Computed properties of LiSmTeSe (R-3m)

LiSmTeSe was modelled from NaSmSe2 (R-3m) by replacing Na by Li, then making a 2 + 2 superlattice of Se and Te (0001) planes.

How was it computed?
PBEsol: plane-wave DFT (VASP), gave the structure
PET-OMat-S: machine-learned potential, relaxed for itself

Computing times, on virtual CPUs of a shared Intel Xeon server
Method | k-points | One run
PBEsol (VASP) | 10×10×10 | 7.4 min on 16 CPUs
HSE06 (VASP) | 6×6×6 | 5.1 h on 16 CPUs
PET-OMat-S | n/a | under 1 s on 1 CPU
One run is the wall time to compute the 8-atom cell from scratch, at fixed geometry with those k-points, plus any analysis of its bands, orbitals and charges, which differs between methods.

PBEsol: Without U the 4f levels lie too near the Fermi level. The density of states is a broadened average over interpolated bands, and can be 20% or more from the value at the Fermi level itself. The spins were started parallel, and another order may lie lower.

Where are the atoms?
The crystal is trigonal (R-3m). Its primitive cell in POSCAR format:
LiSmTeSe
1.0
4.2389 0 0
-2.1194 3.671 0
2.1194 1.2237 13.2197
Li Te Se Sm
2 2 2 2
Direct
0 0 0
0 0.5 0.5
0.75 0.875 0.375
0.25 0.125 0.625
0.7423 0.3711 0.8866
0.2577 0.6289 0.1134
0.5137 0.2569 0.2294
0.4863 0.7431 0.7706

What is known of its stability?
At 0 K, PET-OMat-S finds no imaginary vibration in a supercell of 32 atoms.

What does the calculation predict?
Formation energy (eV/atom): PBEsol gives −1.367, PET-OMat-S gives −1.485
Spin moment per atom (μB): PBEsol gives 1.26
Volume per atom (Å³): PBEsol gives 25.71, PET-OMat-S gives 27.02
Bulk modulus (GPa): PET-OMat-S gives 35
Density of states within 0.4 eV of E_F (states/eV per atom): PBEsol gives 2.05

It has no band gap in PBEsol, and the states at the Fermi level are mainly Sm f.